Relaxed structures: V3Au

In V3Au, one Au atom in 8 was replaced by Mg, Al or Mo. All runs used one cell of 32 atoms, in which the atoms and the lattice relaxed.

V3Au (Pm-3n), relaxed in r2SCAN+SOC:
{"group": "Pm-3n", "cell": {"a": 4.835}, "sites": [["Au", "2a", 0, 0, 0], ["V", "6c", 0, 0.5, 0.25]]}

Mg substituting for Au in V3Au (Pm-3n), 1 in 8, relaxed in r2SCAN:
{"group": "Im-3", "cell": {"a": 9.682}, "sites": [["Au", "6b", 0, 0, 0.5], ["Au", "8c", 0.25, 0.25, 0.25], ["Mg", "2a", 0, 0, 0], ["V", "24g", 0, 0.1286, 0.2459], ["V", "24g", 0, 0.377, 0.2522]]}

Mg substituting for Au in V3Au (Pm-3n), 1 in 8, relaxed in PBEsol:
{"group": "Im-3", "cell": {"a": 9.62}, "sites": [["Au", "6b", 0, 0, 0.5], ["Au", "8c", 0.25, 0.25, 0.25], ["Mg", "2a", 0, 0, 0], ["V", "24g", 0, 0.1286, 0.2474], ["V", "24g", 0, 0.3759, 0.2516]]}

Mg substituting for Au in V3Au (Pm-3n), 1 in 8, relaxed in r2SCAN+SOC:
{"group": "Im-3", "cell": {"a": 9.672}, "sites": [["Au", "6b", 0, 0, 0.5], ["Au", "8c", 0.25, 0.25, 0.25], ["Mg", "2a", 0, 0, 0], ["V", "24g", 0, 0.1284, 0.2463], ["V", "24g", 0, 0.3769, 0.2518]]}

Mg substituting for Au in V3Au (Pm-3n), 1 in 8, relaxed in HSE06:
{"group": "Im-3", "cell": {"a": 9.644}, "sites": [["Au", "6b", 0, 0, 0.5], ["Au", "8c", 0.25, 0.25, 0.25], ["Mg", "2a", 0, 0, 0], ["V", "24g", 0, 0.1288, 0.2423], ["V", "24g", 0, 0.3783, 0.2522]]}

Mg substituting for Au in V3Au (Pm-3n), 1 in 8, relaxed in HISS:
{"group": "Im-3", "cell": {"a": 9.648}, "sites": [["Au", "6b", 0, 0, 0.5], ["Au", "8c", 0.25, 0.25, 0.25], ["Mg", "2a", 0, 0, 0], ["V", "24g", 0, 0.1313, 0.2491], ["V", "24g", 0, 0.3758, 0.2513]]}

Al substituting for Au in V3Au (Pm-3n), 1 in 8, relaxed in r2SCAN:
{"group": "Im-3", "cell": {"a": 9.662}, "sites": [["Al", "2a", 0, 0, 0], ["Au", "6b", 0, 0, 0.5], ["Au", "8c", 0.25, 0.25, 0.25], ["V", "24g", 0, 0.1268, 0.2413], ["V", "24g", 0, 0.377, 0.2522]]}

Al substituting for Au in V3Au (Pm-3n), 1 in 8, relaxed in PBEsol:
{"group": "Im-3", "cell": {"a": 9.599}, "sites": [["Al", "2a", 0, 0, 0], ["Au", "6b", 0, 0, 0.5], ["Au", "8c", 0.25, 0.25, 0.25], ["V", "24g", 0, 0.1269, 0.2423], ["V", "24g", 0, 0.3767, 0.2519]]}

Al substituting for Au in V3Au (Pm-3n), 1 in 8, relaxed in r2SCAN+SOC:
{"group": "Im-3", "cell": {"a": 9.651}, "sites": [["Al", "2a", 0, 0, 0], ["Au", "6b", 0, 0, 0.5], ["Au", "8c", 0.25, 0.25, 0.25], ["V", "24g", 0, 0.127, 0.2415], ["V", "24g", 0, 0.3773, 0.2519]]}

Al substituting for Au in V3Au (Pm-3n), 1 in 8, relaxed in HSE06:
{"group": "Im-3", "cell": {"a": 9.628}, "sites": [["Al", "2a", 0, 0, 0], ["Au", "6b", 0, 0, 0.5], ["Au", "8c", 0.25, 0.25, 0.25], ["V", "24g", 0, 0.1266, 0.2384], ["V", "24g", 0, 0.3779, 0.2514]]}

Al substituting for Au in V3Au (Pm-3n), 1 in 8, relaxed in HISS:
{"group": "Im-3", "cell": {"a": 9.601}, "sites": [["Al", "2a", 0, 0, 0], ["Au", "6b", 0, 0, 0.5], ["Au", "8c", 0.25, 0.25, 0.25], ["V", "24g", 0, 0.1268, 0.2373], ["V", "24g", 0, 0.3776, 0.2509]]}

Mo substituting for Au in V3Au (Pm-3n), 1 in 8, relaxed in r2SCAN:
{"group": "Im-3", "cell": {"a": 9.675}, "sites": [["Au", "6b", 0, 0, 0.5], ["Au", "8c", 0.25, 0.25, 0.25], ["Mo", "2a", 0, 0, 0], ["V", "24g", 0, 0.1242, 0.2457], ["V", "24g", 0, 0.3753, 0.2513]]}

Mo substituting for Au in V3Au (Pm-3n), 1 in 8, relaxed in PBEsol:
{"group": "Im-3", "cell": {"a": 9.611}, "sites": [["Au", "6b", 0, 0, 0.5], ["Au", "8c", 0.25, 0.25, 0.25], ["Mo", "2a", 0, 0, 0], ["V", "24g", 0, 0.1237, 0.2462], ["V", "24g", 0, 0.3755, 0.251]]}

Mo substituting for Au in V3Au (Pm-3n), 1 in 8, relaxed in r2SCAN+SOC:
{"group": "Im-3", "cell": {"a": 9.665}, "sites": [["Au", "6b", 0, 0, 0.5], ["Au", "8c", 0.25, 0.25, 0.25], ["Mo", "2a", 0, 0, 0], ["V", "24g", 0, 0.1244, 0.2462], ["V", "24g", 0, 0.3755, 0.2511]]}

Mo substituting for Au in V3Au (Pm-3n), 1 in 8, relaxed in HSE06:
{"group": "Im-3", "cell": {"a": 9.646}, "sites": [["Au", "6b", 0, 0, 0.5], ["Au", "8c", 0.25, 0.25, 0.25], ["Mo", "2a", 0, 0, 0], ["V", "24g", 0, 0.1263, 0.2429], ["V", "24g", 0, 0.3755, 0.2509]]}

Mo substituting for Au in V3Au (Pm-3n), 1 in 8, relaxed in HISS:
{"group": "Im-3", "cell": {"a": 9.623}, "sites": [["Au", "6b", 0, 0, 0.5], ["Au", "8c", 0.25, 0.25, 0.25], ["Mo", "2a", 0, 0, 0], ["V", "24g", 0, 0.128, 0.2417], ["V", "24g", 0, 0.3749, 0.2504]]}
